Relaxed structures: TiSn4S10

In TiSn4S10, one Sn atom in 16 (site 2 of 2) was replaced by Al, In or Pb. All runs used one cell of 60 atoms, in which the atoms and the lattice relaxed.

TiSn4S10 (P-3m1), relaxed in r2SCAN+D3(BJ):
{"group": "P-3m1", "cell": {"a": 3.617, "c": 29.5}, "sites": [["S", "2d", "1/3", "2/3", 0.1449], ["S", "2d", "1/3", "2/3", 0.3483], ["S", "2d", "1/3", "2/3", 0.5516], ["S", "2d", "1/3", "2/3", 0.755], ["S", "2d", "1/3", "2/3", 0.9554], ["Sn", "2c", 0, 0, 0.1949], ["Sn", "2c", 0, 0, 0.3983], ["Ti", "1a", 0, 0, 0]]}

TiSn4S10 (P-3m1), relaxed in r2SCAN+rVV10:
{"group": "P-3m1", "cell": {"a": 3.62, "c": 29.594}, "sites": [["S", "2d", "1/3", "2/3", 0.1451], ["S", "2d", "1/3", "2/3", 0.3484], ["S", "2d", "1/3", "2/3", 0.5517], ["S", "2d", "1/3", "2/3", 0.755], ["S", "2d", "1/3", "2/3", 0.9555], ["Sn", "2c", 0, 0, 0.1951], ["Sn", "2c", 0, 0, 0.3983], ["Ti", "1a", 0, 0, 0]]}

TiSn4S10 (P-3m1), relaxed in HSE06+D3(BJ):
{"group": "P-3m1", "cell": {"a": 3.577, "c": 28.518}, "sites": [["S", "2d", "1/3", "2/3", 0.1437], ["S", "2d", "1/3", "2/3", 0.3469], ["S", "2d", "1/3", "2/3", 0.5501], ["S", "2d", "1/3", "2/3", 0.7533], ["S", "2d", "1/3", "2/3", 0.9539], ["Sn", "2c", 0, 0, 0.1952], ["Sn", "2c", 0, 0, 0.3984], ["Ti", "1a", 0, 0, 0]]}

Al substituting for Sn (site 2 of 2) in TiSn4S10 (P-3m1), 1 in 16, spin-polarized, relaxed in r2SCAN+D3(BJ):
{"group": "P3m1", "cell": {"a": 7.208, "c": 29.387}, "sites": [["Al", "1a", 0, 0, 0.3979], ["S", "1b", "1/3", "2/3", 0.1456], ["S", "1b", "1/3", "2/3", 0.3469], ["S", "1b", "1/3", "2/3", 0.55], ["S", "1b", "1/3", "2/3", 0.7547], ["S", "1b", "1/3", "2/3", 0.956], ["S", "1c", "2/3", "1/3", 0.0456], ["S", "1c", "2/3", "1/3", 0.2464], ["S", "1c", "2/3", "1/3", 0.449], ["S", "1c", "2/3", "1/3", 0.6508], ["S", "1c", "2/3", "1/3", 0.8554], ["S", "3d", 0.1602, 0.3204, 0.4462], ["S", "3d", 0.1665, 0.333, 0.2463], ["S", "3d", 0.1667, 0.3334, 0.8554], ["S", "3d", 0.1667, 0.3334, 0.6509], ["S", "3d", 0.1671, 0.3342, 0.0455], ["S", "3d", 0.3205, 0.1602, 0.3497], ["S", "3d", 0.3327, 0.1664, 0.9557], ["S", "3d", 0.333, 0.1665, 0.5501], ["S", "3d", 0.3333, 0.1666, 0.7547], ["S", "3d", 0.3335, 0.1667, 0.1455], ["Sn", "1a", 0, 0, 0.196], ["Sn", "1a", 0, 0, 0.6005], ["Sn", "1a", 0, 0, 0.805], ["Sn", "3d", 0.0003, 0.5001, 0.6003], ["Sn", "3d", 0.5, 0, 0.805], ["Sn", "3d", 0.5, 0, 0.398], ["Sn", "3d", 0.5001, 0.0003, 0.1961], ["Ti", "1a", 0, 0, 0.005], ["Ti", "3d", 0.5028, 0.0055, 0.9992]]}

Al substituting for Sn (site 2 of 2) in TiSn4S10 (P-3m1), 1 in 16, spin-polarized, relaxed in rVV10:
{"group": "P3m1", "cell": {"a": 7.379, "c": 28.643}, "sites": [["Al", "1a", 0, 0, 0.3983], ["S", "1b", "1/3", "2/3", 0.1471], ["S", "1b", "1/3", "2/3", 0.346], ["S", "1b", "1/3", "2/3", 0.5446], ["S", "1b", "1/3", "2/3", 0.7506], ["S", "1b", "1/3", "2/3", 0.9566], ["S", "1c", "2/3", "1/3", 0.0479], ["S", "1c", "2/3", "1/3", 0.2524], ["S", "1c", "2/3", "1/3", 0.4506], ["S", "1c", "2/3", "1/3", 0.6498], ["S", "1c", "2/3", "1/3", 0.8557], ["S", "3d", 0.1593, 0.3186, 0.4477], ["S", "3d", 0.1662, 0.3323, 0.2521], ["S", "3d", 0.1665, 0.3331, 0.0474], ["S", "3d", 0.1667, 0.3335, 0.8558], ["S", "3d", 0.1669, 0.3338, 0.6501], ["S", "3d", 0.3186, 0.1593, 0.3488], ["S", "3d", 0.3323, 0.1662, 0.5449], ["S", "3d", 0.3332, 0.1666, 0.7506], ["S", "3d", 0.334, 0.167, 0.1469], ["S", "3d", 0.3347, 0.1673, 0.9553], ["Sn", "1a", 0, 0, 0.1994], ["Sn", "1a", 0, 0, 0.5977], ["Sn", "1a", 0, 0, 0.8032], ["Sn", "3d", 0, 0.5, 0.8031], ["Sn", "3d", 0.0005, 0.5003, 0.5972], ["Sn", "3d", 0.5, 0, 0.3983], ["Sn", "3d", 0.5003, 0.0006, 0.1998], ["Ti", "1a", 0, 0, 0.0093], ["Ti", "3d", 0.5055, 0.0109, 0.9989]]}

Al substituting for Sn (site 2 of 2) in TiSn4S10 (P-3m1), 1 in 16, spin-polarized, relaxed in r2SCAN+rVV10:
{"group": "P3m1", "cell": {"a": 7.214, "c": 29.471}, "sites": [["Al", "1a", 0, 0, 0.3981], ["S", "1b", "1/3", "2/3", 0.1458], ["S", "1b", "1/3", "2/3", 0.3471], ["S", "1b", "1/3", "2/3", 0.5501], ["S", "1b", "1/3", "2/3", 0.7545], ["S", "1b", "1/3", "2/3", 0.9559], ["S", "1c", "2/3", "1/3", 0.0454], ["S", "1c", "2/3", "1/3", 0.2465], ["S", "1c", "2/3", "1/3", 0.4491], ["S", "1c", "2/3", "1/3", 0.6507], ["S", "1c", "2/3", "1/3", 0.8552], ["S", "3d", 0.1602, 0.3205, 0.4463], ["S", "3d", 0.1665, 0.333, 0.2464], ["S", "3d", 0.1667, 0.3334, 0.6509], ["S", "3d", 0.1667, 0.3334, 0.8552], ["S", "3d", 0.1671, 0.3342, 0.0453], ["S", "3d", 0.3206, 0.1603, 0.3499], ["S", "3d", 0.3327, 0.1664, 0.9556], ["S", "3d", 0.333, 0.1665, 0.5502], ["S", "3d", 0.3333, 0.1666, 0.7545], ["S", "3d", 0.3335, 0.1667, 0.1457], ["Sn", "1a", 0, 0, 0.1961], ["Sn", "1a", 0, 0, 0.6005], ["Sn", "1a", 0, 0, 0.8048], ["Sn", "3d", 0.0003, 0.5001, 0.6003], ["Sn", "3d", 0.5, 0, 0.8048], ["Sn", "3d", 0.5, 0, 0.3981], ["Sn", "3d", 0.5002, 0.0003, 0.1963], ["Ti", "1a", 0, 0, 0.005], ["Ti", "3d", 0.5029, 0.0057, 0.999]]}

In substituting for Sn (site 2 of 2) in TiSn4S10 (P-3m1), 1 in 16, spin-polarized, relaxed in r2SCAN+D3(BJ):
{"group": "P3m1", "cell": {"a": 7.234, "c": 29.502}, "sites": [["In", "1a", 0, 0, 0.3982], ["S", "1b", "1/3", "2/3", 0.1446], ["S", "1b", "1/3", "2/3", 0.3478], ["S", "1b", "1/3", "2/3", 0.552], ["S", "1b", "1/3", "2/3", 0.7552], ["S", "1b", "1/3", "2/3", 0.9554], ["S", "1c", "2/3", "1/3", 0.0443], ["S", "1c", "2/3", "1/3", 0.2445], ["S", "1c", "2/3", "1/3", 0.4486], ["S", "1c", "2/3", "1/3", 0.652], ["S", "1c", "2/3", "1/3", 0.8553], ["S", "3d", 0.1664, 0.3327, 0.0447], ["S", "3d", 0.1666, 0.3331, 0.652], ["S", "3d", 0.1666, 0.3332, 0.2446], ["S", "3d", "1/6", "1/3", 0.8553], ["S", "3d", 0.1699, 0.3398, 0.4488], ["S", "3d", 0.3332, 0.1666, 0.1445], ["S", "3d", 0.3333, 0.1667, 0.5518], ["S", "3d", 0.3334, 0.1667, 0.7552], ["S", "3d", 0.3342, 0.1671, 0.9556], ["S", "3d", 0.3398, 0.1699, 0.3476], ["Sn", "1a", 0, 0, 0.1947], ["Sn", "1a", 0, 0, 0.6018], ["Sn", "1a", 0, 0, 0.8052], ["Sn", "3d", 0, 0.5, 0.3982], ["Sn", "3d", 0, 0.5, 0.8052], ["Sn", "3d", 0.0001, 0.5, 0.6019], ["Sn", "3d", 0.5, 0.0001, 0.1947], ["Ti", "1a", 0, 0, 0.9952], ["Ti", "3d", 0.0064, 0.5032, 0.0017]]}

In substituting for Sn (site 2 of 2) in TiSn4S10 (P-3m1), 1 in 16, spin-polarized, relaxed in rVV10:
{"group": "P3m1", "cell": {"a": 7.382, "c": 29.074}, "sites": [["In", "1a", 0, 0, 0.3984], ["S", "1b", "1/3", "2/3", 0.1434], ["S", "1b", "1/3", "2/3", 0.3462], ["S", "1b", "1/3", "2/3", 0.5503], ["S", "1b", "1/3", "2/3", 0.7529], ["S", "1b", "1/3", "2/3", 0.9543], ["S", "1c", "2/3", "1/3", 0.044], ["S", "1c", "2/3", "1/3", 0.2467], ["S", "1c", "2/3", "1/3", 0.4505], ["S", "1c", "2/3", "1/3", 0.6537], ["S", "1c", "2/3", "1/3", 0.8566], ["S", "3d", 0.1665, 0.333, 0.6537], ["S", "3d", 0.1665, 0.333, 0.2469], ["S", "3d", 0.1667, 0.3334, 0.8565], ["S", "3d", 0.1674, 0.3349, 0.0455], ["S", "3d", 0.1697, 0.3395, 0.4506], ["S", "3d", 0.3328, 0.1664, 0.9548], ["S", "3d", 0.3333, 0.1666, 0.1432], ["S", "3d", 0.3333, 0.1667, 0.5501], ["S", "3d", 0.3335, 0.1667, 0.753], ["S", "3d", 0.3394, 0.1697, 0.3461], ["Sn", "1a", 0, 0, 0.1951], ["Sn", "1a", 0, 0, 0.6018], ["Sn", "1a", 0, 0, 0.8046], ["Sn", "3d", 0.0001, 0.5, 0.8047], ["Sn", "3d", 0.0001, 0.5001, 0.6019], ["Sn", "3d", 0.5, 0, 0.3984], ["Sn", "3d", 0.5001, 0.0001, 0.1952], ["Ti", "1a", 0, 0, 0.9922], ["Ti", "3d", 0.0113, 0.5057, 0.0027]]}

In substituting for Sn (site 2 of 2) in TiSn4S10 (P-3m1), 1 in 16, spin-polarized, relaxed in r2SCAN+rVV10:
{"group": "P3m1", "cell": {"a": 7.238, "c": 29.596}, "sites": [["In", "1a", 0, 0, 0.3982], ["S", "1b", "1/3", "2/3", 0.1446], ["S", "1b", "1/3", "2/3", 0.3478], ["S", "1b", "1/3", "2/3", 0.5522], ["S", "1b", "1/3", "2/3", 0.7553], ["S", "1b", "1/3", "2/3", 0.9554], ["S", "1c", "2/3", "1/3", 0.0441], ["S", "1c", "2/3", "1/3", 0.2443], ["S", "1c", "2/3", "1/3", 0.4485], ["S", "1c", "2/3", "1/3", 0.6521], ["S", "1c", "2/3", "1/3", 0.8552], ["S", "3d", 0.1664, 0.3328, 0.0445], ["S", "3d", 0.1666, 0.3331, 0.6521], ["S", "3d", 0.1666, 0.3333, 0.2445], ["S", "3d", 0.1667, 0.3334, 0.8552], ["S", "3d", 0.1699, 0.3398, 0.4487], ["S", "3d", 0.3332, 0.1666, 0.1445], ["S", "3d", 0.3333, 0.1667, 0.5521], ["S", "3d", 0.3334, 0.1667, 0.7553], ["S", "3d", 0.3342, 0.1671, 0.9555], ["S", "3d", 0.3398, 0.1699, 0.3476], ["Sn", "1a", 0, 0, 0.1946], ["Sn", "1a", 0, 0, 0.602], ["Sn", "1a", 0, 0, 0.8052], ["Sn", "3d", 0, 0.5, 0.8052], ["Sn", "3d", 0.0001, 0.5, 0.602], ["Sn", "3d", 0.5, 0, 0.3982], ["Sn", "3d", 0.5, 0.0001, 0.1946], ["Ti", "1a", 0, 0, 0.995], ["Ti", "3d", 0.0066, 0.5033, 0.0017]]}

Pb substituting for Sn (site 2 of 2) in TiSn4S10 (P-3m1), 1 in 16, relaxed in r2SCAN+D3(BJ):
{"group": "P3m1", "cell": {"a": 7.252, "c": 29.487}, "sites": [["Pb", "1a", 0, 0, 0.3982], ["S", "1b", "1/3", "2/3", 0.1446], ["S", "1b", "1/3", "2/3", 0.348], ["S", "1b", "1/3", "2/3", 0.5522], ["S", "1b", "1/3", "2/3", 0.7553], ["S", "1b", "1/3", "2/3", 0.9553], ["S", "1c", "2/3", "1/3", 0.0439], ["S", "1c", "2/3", "1/3", 0.2445], ["S", "1c", "2/3", "1/3", 0.4485], ["S", "1c", "2/3", "1/3", 0.6521], ["S", "1c", "2/3", "1/3", 0.8552], ["S", "3d", 0.1666, 0.3332, 0.0445], ["S", "3d", 0.1666, 0.3332, 0.2445], ["S", "3d", 0.1666, 0.3333, 0.6521], ["S", "3d", 0.1667, 0.3334, 0.8552], ["S", "3d", 0.1717, 0.3433, 0.4494], ["S", "3d", 0.3333, 0.1667, 0.5521], ["S", "3d", 0.3334, 0.1667, 0.7553], ["S", "3d", 0.3334, 0.1667, 0.1446], ["S", "3d", 0.3339, 0.1669, 0.9555], ["S", "3d", 0.3433, 0.1716, 0.3471], ["Sn", "1a", 0, 0, 0.1945], ["Sn", "1a", 0, 0, 0.6021], ["Sn", "1a", 0, 0, 0.8052], ["Sn", "3d", 0, 0.5, 0.3982], ["Sn", "3d", 0, 0.5, 0.8052], ["Sn", "3d", 0.0001, 0.5, 0.1946], ["Sn", "3d", 0.5, 0.0001, 0.6021], ["Ti", "1a", 0, 0, 0.9941], ["Ti", "3d", 0.0076, 0.5038, 0.0019]]}

Pb substituting for Sn (site 2 of 2) in TiSn4S10 (P-3m1), 1 in 16, relaxed in rVV10:
{"group": "P3m1", "cell": {"a": 7.402, "c": 29.061}, "sites": [["Pb", "1a", 0, 0, 0.3985], ["S", "1b", "1/3", "2/3", 0.1437], ["S", "1b", "1/3", "2/3", 0.3464], ["S", "1b", "1/3", "2/3", 0.5502], ["S", "1b", "1/3", "2/3", 0.7528], ["S", "1b", "1/3", "2/3", 0.9543], ["S", "1c", "2/3", "1/3", 0.0438], ["S", "1c", "2/3", "1/3", 0.2469], ["S", "1c", "2/3", "1/3", 0.4505], ["S", "1c", "2/3", "1/3", 0.6535], ["S", "1c", "2/3", "1/3", 0.8563], ["S", "3d", 0.1665, 0.333, 0.247], ["S", "3d", 0.1666, 0.3333, 0.6535], ["S", "3d", 0.1667, 0.3335, 0.8562], ["S", "3d", 0.1678, 0.3356, 0.0455], ["S", "3d", 0.172, 0.3441, 0.4514], ["S", "3d", 0.3323, 0.1662, 0.955], ["S", "3d", 0.3333, 0.1667, 0.5501], ["S", "3d", 0.3334, 0.1667, 0.7528], ["S", "3d", 0.3336, 0.1668, 0.1435], ["S", "3d", 0.3439, 0.172, 0.3455], ["Sn", "1a", 0, 0, 0.1952], ["Sn", "1a", 0, 0, 0.6018], ["Sn", "1a", 0, 0, 0.8045], ["Sn", "3d", 0.0001, 0.5, 0.8045], ["Sn", "3d", 0.0001, 0.5001, 0.1953], ["Sn", "3d", 0.5, 0, 0.3984], ["Sn", "3d", 0.5001, 0.0001, 0.6018], ["Ti", "1a", 0, 0, 0.9919], ["Ti", "3d", 0.012, 0.506, 0.0028]]}

Pb substituting for Sn (site 2 of 2) in TiSn4S10 (P-3m1), 1 in 16, relaxed in r2SCAN+rVV10:
{"group": "P3m1", "cell": {"a": 7.257, "c": 29.573}, "sites": [["Pb", "1a", 0, 0, 0.3983], ["S", "1b", "1/3", "2/3", 0.1449], ["S", "1b", "1/3", "2/3", 0.3481], ["S", "1b", "1/3", "2/3", 0.5521], ["S", "1b", "1/3", "2/3", 0.7551], ["S", "1b", "1/3", "2/3", 0.9554], ["S", "1c", "2/3", "1/3", 0.0439], ["S", "1c", "2/3", "1/3", 0.2447], ["S", "1c", "2/3", "1/3", 0.4485], ["S", "1c", "2/3", "1/3", 0.6518], ["S", "1c", "2/3", "1/3", 0.8549], ["S", "3d", 0.1665, 0.3331, 0.0445], ["S", "3d", 0.1666, 0.3332, 0.2447], ["S", "3d", 0.1667, 0.3333, 0.6518], ["S", "3d", 0.1667, 0.3334, 0.8549], ["S", "3d", 0.1717, 0.3433, 0.4494], ["S", "3d", 0.3333, 0.1667, 0.552], ["S", "3d", 0.3334, 0.1667, 0.7551], ["S", "3d", 0.3334, 0.1667, 0.1449], ["S", "3d", 0.3341, 0.167, 0.9556], ["S", "3d", 0.3433, 0.1716, 0.3472], ["Sn", "1a", 0, 0, 0.1948], ["Sn", "1a", 0, 0, 0.6019], ["Sn", "1a", 0, 0, 0.805], ["Sn", "3d", 0, 0.5, 0.805], ["Sn", "3d", 0.0001, 0.5, 0.1948], ["Sn", "3d", 0.5, 0, 0.3983], ["Sn", "3d", 0.5, 0.0001, 0.602], ["Ti", "1a", 0, 0, 0.9941], ["Ti", "3d", 0.0077, 0.5038, 0.0019]]}

Pb substituting for Sn (site 2 of 2) in TiSn4S10 (P-3m1), 1 in 16, relaxed in HSE06+D3(BJ):
{"group": "P3m1", "cell": {"a": 7.166, "c": 28.503}, "sites": [["Pb", "1a", 0, 0, 0.3983], ["S", "1b", "1/3", "2/3", 0.1435], ["S", "1b", "1/3", "2/3", 0.3466], ["S", "1b", "1/3", "2/3", 0.5505], ["S", "1b", "1/3", "2/3", 0.7535], ["S", "1b", "1/3", "2/3", 0.9539], ["S", "1c", "2/3", "1/3", 0.0458], ["S", "1c", "2/3", "1/3", 0.2463], ["S", "1c", "2/3", "1/3", 0.4501], ["S", "1c", "2/3", "1/3", 0.6533], ["S", "1c", "2/3", "1/3", 0.8564], ["S", "3d", 0.1665, 0.333, 0.0459], ["S", "3d", 0.1666, 0.3332, 0.6534], ["S", "3d", 0.1667, 0.3333, 0.2464], ["S", "3d", 0.1667, 0.3333, 0.8563], ["S", "3d", 0.1712, 0.3424, 0.4509], ["S", "3d", 0.3332, 0.1666, 0.1435], ["S", "3d", 0.3333, 0.1667, 0.5504], ["S", "3d", 0.3334, 0.1667, 0.7535], ["S", "3d", 0.3337, 0.1668, 0.954], ["S", "3d", 0.3425, 0.1712, 0.3458], ["Sn", "1a", 0, 0, 0.1949], ["Sn", "1a", 0, 0, 0.6019], ["Sn", "1a", 0, 0, 0.8049], ["Sn", "3d", 0, 0.5, 0.3983], ["Sn", "3d", 0, 0.5, 0.8049], ["Sn", "3d", 0, 0.5, 0.1949], ["Sn", "3d", 0.5, 0, 0.6019], ["Ti", "1a", 0, 0, 0.9979], ["Ti", "3d", 0.0026, 0.5013, 0.0006]]}
